Relaxed structures: GaSe

The crystal structure of GaSe was changed from P63mc to zinc blende, R3m, P63/mmc or rocksalt. The composition was held, and the atoms and the lattice relaxed within each structure's symmetry.

GaSe (P63mc), relaxed in PBE+D3(BJ) (VASP):
{"group": "P6_3mc", "cell": {"a": 3.771, "c": 31.756}, "sites": [["Ga", "2a", 0, 0, 0.0397], ["Ga", "2a", 0, 0, 0.4628], ["Ga", "2b", "1/3", "2/3", 0.2121], ["Ga", "2b", "1/3", "2/3", 0.2891], ["Se", "2a", 0, 0, 0.175], ["Se", "2a", 0, 0, 0.3262], ["Se", "2b", "1/3", "2/3", 0.4256], ["Se", "2b", "1/3", "2/3", 0.5769]]}

GaSe (F-43m), unstable to distortion according to a learned potential, relaxed in PBE+D3(BJ) (VASP):
{"group": "F-43m", "cell": {"a": 6.101}, "sites": [["Ga", "4a", 0, 0, 0], ["Se", "4d", 0.25, 0.25, 0.75]]}

GaSe (Fm-3m), relaxed in PBE+D3(BJ) (VASP):
{"group": "Fm-3m", "cell": {"a": 5.454}, "sites": [["Ga", "4a", 0, 0, 0], ["Se", "4b", 0, 0, 0.5]]}
